Relaxed structures: NbAl3

In NbAl3, one Nb atom in 9 was replaced by Zr or Hf. All runs used one cell of 36 atoms, in which the atoms and the lattice relaxed.

Zr substituting for Nb in NbAl3 (I4/mmm), 1 in 9, relaxed in LDA (VASP):
{"group": "I4/mmm", "cell": {"a": 11.424, "c": 8.565}, "sites": [["Al", "2b", 0, 0, 0.5], ["Al", "4d", 0, 0.5, 0.25], ["Al", "8h", 0.1683, 0.1683, 0], ["Al", "8j", 0, 0.3331, 0.5], ["Al", "16k", 0.1666, 0.3334, 0.25], ["Al", "16n", 0, 0.1676, 0.2514], ["Nb", "8h", 0.1667, 0.1667, 0.5], ["Nb", "8i", 0, 0.3339, 0], ["Zr", "2a", 0, 0, 0]]}

Hf substituting for Nb in NbAl3 (I4/mmm), 1 in 9, relaxed in LDA (VASP):
{"group": "I4/mmm", "cell": {"a": 11.419, "c": 8.552}, "sites": [["Al", "2b", 0, 0, 0.5], ["Al", "4d", 0, 0.5, 0.25], ["Al", "8h", 0.1681, 0.1681, 0], ["Al", "8j", 0, 0.3331, 0.5], ["Al", "16k", 0.1666, 0.3334, 0.25], ["Al", "16n", 0, 0.1673, 0.2506], ["Hf", "2a", 0, 0, 0], ["Nb", "8h", 0.1666, 0.1666, 0.5], ["Nb", "8i", 0, 0.334, 0]]}
